Ta6Cr3Fe3C2 (Imm2)

The starting structure is Materials Project mp-1218078.

VASP relaxed the atoms and the lattice in PBE, with PBE PAW potentials (C, Cr_pv, Fe_pv, Ta_pv), a 520 eV cutoff, Gaussian smearing of 0.1 eV and 5×5×5 k-points along the computed cell's own vectors. The spins are collinear and spin–orbit coupling is left out, so no moment has an orbital part. An atom's moment is the part within a sphere round it, so the atoms' moments needn't add up to the cell's. In a test, such moments on V to Ni lay typically 0.2 to 0.4 μB from measured ordered moments. In a test, a search of spin orders like the one below ended with antiparallel spins for three in four known antiferromagnets, and with parallel ones for seven in eight ferromagnets.

Computing times, on virtual CPUs of a shared server
Method | k-points | Work | Runs | Total CPU time
PBE (VASP) | 5×5×5 | 1 cell of 28 atoms, relaxed | 4 | 36 h
A total includes any relaxation, mostly from another method's geometry, and further runs for band edges, spin states, other properties or references, whose cells and meshes can differ.

The PBE formation energy is against the pure elements, each relaxed by the same method, and has no fitted corrections. In a test on known compounds, such values lay typically 0.05 eV per atom from measured enthalpies, and over 0.18 in one case of ten. It doesn't show whether the crystal is stable against other compounds.

Net spin moment of the 28-atom cell: PBE gives 6.91 μB
Formation energy: PBE gives −0.323 eV/atom
Volume: PBE gives 13.31 Å³ per atom

In PBE the state given has parallel spins, and no gap or one of under 0.1 eV. Its spins started with sizes of 3 μB on Cr and 3 μB on Fe. The crystal was first relaxed from a start with parallel spins, and two other patterns of signs were then tried at that geometry. The first state is the one given. The nearest other had antiparallel spins that cancel, and lay 40 meV per atom of Fe above it. An order that wasn't tried may lie lower. The relaxation kept the symmetry of the atoms and their starting spins. Any distortions of under 0.02 Å were then averaged out.

The crystal is orthorhombic (Imm2). Its 28-atom cell in extended XYZ format, in Å:
28
Lattice="-4.0282 4.0447 5.7199 4.0282 -4.0447 5.7199 4.0282 4.0447 -5.7199" pbc="T T T"
C 4.028 2.027 -0.006
C 0 2.018 5.714
C 2.016 0 8.574
C 2.012 4.045 2.854
Cr 0 6.075 0.015
Cr 0 2.014 0.015
Cr 2.009 0 2.855
Cr 2.019 4.045 -2.864
Cr 4.028 -1.256 3.416
Cr 4.028 1.256 3.416
Fe 1.262 4.045 -0.51
Fe 2.767 0 5.21
Fe 0 1.229 2.295
Fe 4.028 2.816 -3.424
Fe 6.817 0 0.547
Fe 1.239 0 0.547
Ta 4.028 0 0.801
Ta 0 4.045 2.06
Ta 2.458 1.576 -1.439
Ta 1.571 2.469 4.281
Ta -1.571 2.469 4.281
Ta 5.599 1.576 -1.439
Ta 0 0 4.914
Ta 0 0 9.379
Ta 5.594 2.471 1.426
Ta -1.566 1.574 7.146
Ta 1.566 1.574 7.146
Ta 2.463 2.471 1.426

Spin moments in μB, in the same order of atoms:
PBE: 0.00 0.00 0.00 0.00 0.30 0.30 0.27 0.27 0.19 0.19 1.38 1.38 0.66 0.66 0.86 0.86 −0.05 0.02 −0.01 −0.01 −0.01 −0.01 0.00 −0.03 −0.03 −0.03 −0.03 −0.03